Monoclinic Cs2ThPbS4 from first principles

Cs2ThPbS4 was modelled from Rb2ThPbS4 (P2/m) by replacing Rb by Cs.

How was it computed?
Our DFT code relaxed the cell in r2SCAN, with our DFT code's soft PAW datasets, plane waves to 500 eV, Gaussian smearing of 0.02 eV. That geometry also served for the hybrid HSE06 (VASP). A copy was also relaxed with PBEsol (our DFT code).

Computing times, on virtual CPUs of a shared AMD EPYC server
Method | k-points | One run
r2SCAN (our DFT code) | 4×6×3 | 60 s on 1 CPU
PBEsol (our DFT code) | 4×6×3 | 30 s on 1 CPU
r2SCAN+SOC (our DFT code) | 4×6×3 | 45 s on 2 CPUs
MS0 (VASP) | 4×6×3 | not given
HSE06 (VASP) | 2×3×2 | not given
DD-r2SCANH (VASP) | 2×3×2 | not given
One run is the wall time to compute the 8-atom cell from scratch, at fixed geometry with those k-points, plus any analysis of its bands, orbitals and charges, which differs between methods. One run of DD-r2SCANH (VASP) leaves out the run for its permittivity.

Spin-orbit coupling is left out of the properties listed below, though the crystal holds Pb and Th. The formation energy's elemental references include the S8 molecule.

Where are the atoms?
data_Cs2ThPbS4
_symmetry_space_group_name_H-M 'P2/m'
_symmetry_Int_Tables_number 10
_cell_length_a 7.481
_cell_length_b 4.297
_cell_length_c 8.409
_cell_angle_alpha 90
_cell_angle_beta 106.91
_cell_angle_gamma 90
loop_
_atom_site_label
_atom_site_fract_x
_atom_site_fract_y
_atom_site_fract_z
S1 0.2535 0 0.6895
S2 0.2883 0.5 0.3136
Cs1 0 0 0
Cs2 0.5 0.5 0
Pb1 0 0.5 0.5
Th1 0.5 0 0.5

What does the calculation predict?
Band gap (eV): r2SCAN gives 2.14, HSE06 gives 2.51, PBEsol gives 1.67
Formation energy (eV/atom): r2SCAN gives −1.656, PBEsol gives −1.430
Volume per atom (Å³): r2SCAN gives 32.33, PBEsol gives 31.01
Mean static permittivity: r2SCAN gives 18.2, PBEsol gives 17.2
Bulk modulus (GPa): PBEsol gives 40
Harmonic-mean electron mass (m_e): r2SCAN gives 0.695, PBEsol gives 0.664

In r2SCAN the gap is indirect; the valence edge is mainly S p.

What is known of its stability?
At 0 K, r2SCAN finds no imaginary vibration at the zone centre.